Relaxed structures: Y2Ru2BSi2

In Y2Ru2BSi2, one B atom in 4 was replaced by C, Cl or Ga. All runs used one cell of 28 atoms, in which the atoms and the lattice relaxed.

Y2Ru2BSi2 (C2/m), relaxed in r2SCAN:
{"group": "C2/m", "cell": {"a": 10.788, "b": 4.141, "c": 6.929, "beta": 128.84}, "sites": [["B", "2a", 0, 0, 0], ["Ru", "4i", 0.2123, 0, 0.3172], ["Si", "4i", 0.1557, 0, 0.6006], ["Y", "4i", 0.0645, 0.5, 0.8273]]}

Y2Ru2BSi2 (C2/m), relaxed in PBEsol:
{"group": "C2/m", "cell": {"a": 10.708, "b": 4.113, "c": 6.849, "beta": 128.75}, "sites": [["B", "2a", 0, 0, 0], ["Ru", "4i", 0.2137, 0, 0.3191], ["Si", "4i", 0.1533, 0, 0.601], ["Y", "4i", 0.0654, 0.5, 0.8291]]}

Y2Ru2BSi2 (C2/m), relaxed in r2SCAN+D3(BJ)-ATM:
{"group": "C2/m", "cell": {"a": 10.748, "b": 4.131, "c": 6.903, "beta": 128.82}, "sites": [["B", "2a", 0, 0, 0], ["Ru", "4i", 0.2127, 0, 0.3174], ["Si", "4i", 0.1548, 0, 0.6003], ["Y", "4i", 0.0648, 0.5, 0.8278]]}

C substituting for B in Y2Ru2BSi2 (C2/m), 1 in 4, relaxed in r2SCAN:
{"group": "C2/m", "cell": {"a": 13.812, "b": 8.24, "c": 10.794, "beta": 128.77}, "sites": [["B", "2b", 0, 0.5, 0], ["B", "4h", 0, 0.2503, 0.5], ["C", "2a", 0, 0, 0], ["Ru", "4i", 0.1534, 0, 0.2053], ["Ru", "4i", 0.1586, 0.5, 0.2122], ["Ru", "8j", 0.1587, 0.2506, 0.7126], ["Si", "4i", 0.1972, 0.5, 0.8435], ["Si", "4i", 0.2001, 0, 0.845], ["Si", "8j", 0.2003, 0.2494, 0.3456], ["Y", "4i", 0.0864, 0, 0.436], ["Y", "4i", 0.0872, 0.5, 0.4356], ["Y", "8j", 0.0854, 0.2461, 0.9356]]}

C substituting for B in Y2Ru2BSi2 (C2/m), 1 in 4, relaxed in PBEsol:
{"group": "C2/m", "cell": {"a": 13.656, "b": 8.182, "c": 10.718, "beta": 128.69}, "sites": [["B", "2b", 0, 0.5, 0], ["B", "4h", 0, 0.2503, 0.5], ["C", "2a", 0, 0, 0], ["Ru", "4i", 0.1542, 0, 0.2062], ["Ru", "4i", 0.1594, 0.5, 0.2136], ["Ru", "8j", 0.1597, 0.2506, 0.7139], ["Si", "4i", 0.1968, 0.5, 0.8458], ["Si", "4i", 0.2, 0, 0.8473], ["Si", "8j", 0.2, 0.2492, 0.3477], ["Y", "4i", 0.0855, 0, 0.4352], ["Y", "4i", 0.0863, 0.5, 0.435], ["Y", "8j", 0.0846, 0.246, 0.935]]}

C substituting for B in Y2Ru2BSi2 (C2/m), 1 in 4, relaxed in r2SCAN+D3(BJ)-ATM:
{"group": "C2/m", "cell": {"a": 13.759, "b": 8.22, "c": 10.754, "beta": 128.74}, "sites": [["B", "2b", 0, 0.5, 0], ["B", "4h", 0, 0.2503, 0.5], ["C", "2a", 0, 0, 0], ["Ru", "4i", 0.1536, 0, 0.2058], ["Ru", "4i", 0.1587, 0.5, 0.2126], ["Ru", "8j", 0.1588, 0.2506, 0.713], ["Si", "4i", 0.1974, 0.5, 0.8444], ["Si", "4i", 0.2003, 0, 0.8459], ["Si", "8j", 0.2005, 0.2494, 0.3464], ["Y", "4i", 0.0861, 0, 0.4357], ["Y", "4i", 0.0869, 0.5, 0.4355], ["Y", "8j", 0.0851, 0.2461, 0.9354]]}

Cl substituting for B in Y2Ru2BSi2 (C2/m), 1 in 4, relaxed in r2SCAN:
{"group": "C2/m", "cell": {"a": 13.846, "b": 8.275, "c": 10.89, "beta": 128.11}, "sites": [["B", "2b", 0, 0.5, 0], ["B", "4h", 0, 0.2479, 0.5], ["Cl", "2a", 0, 0, 0], ["Ru", "4i", 0.1589, 0.5, 0.2098], ["Ru", "4i", 0.1786, 0, 0.2429], ["Ru", "8j", 0.1552, 0.2503, 0.7104], ["Si", "4i", 0.1925, 0, 0.8397], ["Si", "4i", 0.195, 0.5, 0.8386], ["Si", "8j", 0.2038, 0.2546, 0.3503], ["Y", "4i", 0.0872, 0.5, 0.4348], ["Y", "4i", 0.0896, 0, 0.4403], ["Y", "8j", 0.0881, 0.2518, 0.9346]]}

Cl substituting for B in Y2Ru2BSi2 (C2/m), 1 in 4, relaxed in PBEsol:
{"group": "C2/m", "cell": {"a": 13.691, "b": 8.218, "c": 10.79, "beta": 128.08}, "sites": [["B", "2b", 0, 0.5, 0], ["B", "4h", 0, 0.2478, 0.5], ["Cl", "2a", 0, 0, 0], ["Ru", "4i", 0.1599, 0.5, 0.2112], ["Ru", "4i", 0.1779, 0, 0.2409], ["Ru", "8j", 0.1564, 0.2507, 0.7122], ["Si", "4i", 0.193, 0, 0.843], ["Si", "4i", 0.1955, 0.5, 0.8436], ["Si", "8j", 0.2038, 0.2546, 0.3524], ["Y", "4i", 0.0855, 0.5, 0.4331], ["Y", "4i", 0.0885, 0, 0.4389], ["Y", "8j", 0.0867, 0.2509, 0.934]]}

Cl substituting for B in Y2Ru2BSi2 (C2/m), 1 in 4, relaxed in r2SCAN+D3(BJ)-ATM:
{"group": "C2/m", "cell": {"a": 13.792, "b": 8.256, "c": 10.846, "beta": 128.1}, "sites": [["B", "2b", 0, 0.5, 0], ["B", "4h", 0, 0.2479, 0.5], ["Cl", "2a", 0, 0, 0], ["Ru", "4i", 0.1591, 0.5, 0.2102], ["Ru", "4i", 0.1785, 0, 0.2426], ["Ru", "8j", 0.1553, 0.2504, 0.711], ["Si", "4i", 0.1928, 0, 0.8408], ["Si", "4i", 0.1955, 0.5, 0.8403], ["Si", "8j", 0.204, 0.2545, 0.351], ["Y", "4i", 0.0866, 0.5, 0.434], ["Y", "4i", 0.0893, 0, 0.4399], ["Y", "8j", 0.0876, 0.2516, 0.9341]]}

Ga substituting for B in Y2Ru2BSi2 (C2/m), 1 in 4, relaxed in r2SCAN:
{"group": "C2/m", "cell": {"a": 13.931, "b": 8.373, "c": 10.851, "beta": 128.29}, "sites": [["B", "2b", 0, 0.5, 0], ["B", "4h", 0, 0.2478, 0.5], ["Ga", "2a", 0, 0, 0], ["Ru", "4i", 0.1572, 0.5, 0.2118], ["Ru", "4i", 0.1795, 0, 0.243], ["Ru", "8j", 0.1563, 0.2483, 0.7097], ["Si", "4i", 0.1959, 0, 0.8387], ["Si", "4i", 0.1985, 0.5, 0.8387], ["Si", "8j", 0.202, 0.2542, 0.3476], ["Y", "4i", 0.086, 0.5, 0.4354], ["Y", "4i", 0.0872, 0, 0.4352], ["Y", "8j", 0.0917, 0.2668, 0.9344]]}

Ga substituting for B in Y2Ru2BSi2 (C2/m), 1 in 4, relaxed in PBEsol:
{"group": "C2/m", "cell": {"a": 13.763, "b": 8.326, "c": 10.759, "beta": 128.23}, "sites": [["B", "2b", 0, 0.5, 0], ["B", "4h", 0, 0.2478, 0.5], ["Ga", "2a", 0, 0, 0], ["Ru", "4i", 0.1586, 0.5, 0.2128], ["Ru", "4i", 0.1808, 0, 0.245], ["Ru", "8j", 0.1573, 0.2485, 0.7116], ["Si", "4i", 0.1955, 0, 0.8423], ["Si", "4i", 0.2, 0.5, 0.8433], ["Si", "8j", 0.2016, 0.2546, 0.3494], ["Y", "4i", 0.0845, 0.5, 0.4337], ["Y", "4i", 0.0864, 0, 0.4345], ["Y", "8j", 0.0906, 0.2668, 0.9334]]}

Ga substituting for B in Y2Ru2BSi2 (C2/m), 1 in 4, relaxed in r2SCAN+D3(BJ)-ATM:
{"group": "C2/m", "cell": {"a": 13.875, "b": 8.353, "c": 10.809, "beta": 128.28}, "sites": [["B", "2b", 0, 0.5, 0], ["B", "4h", 0, 0.2478, 0.5], ["Ga", "2a", 0, 0, 0], ["Ru", "4i", 0.1575, 0.5, 0.2121], ["Ru", "4i", 0.1796, 0, 0.2433], ["Ru", "8j", 0.1564, 0.2484, 0.7102], ["Si", "4i", 0.1959, 0, 0.8398], ["Si", "4i", 0.1992, 0.5, 0.8403], ["Si", "8j", 0.2021, 0.2542, 0.3483], ["Y", "4i", 0.0856, 0.5, 0.4348], ["Y", "4i", 0.0869, 0, 0.435], ["Y", "8j", 0.0914, 0.2667, 0.9342]]}
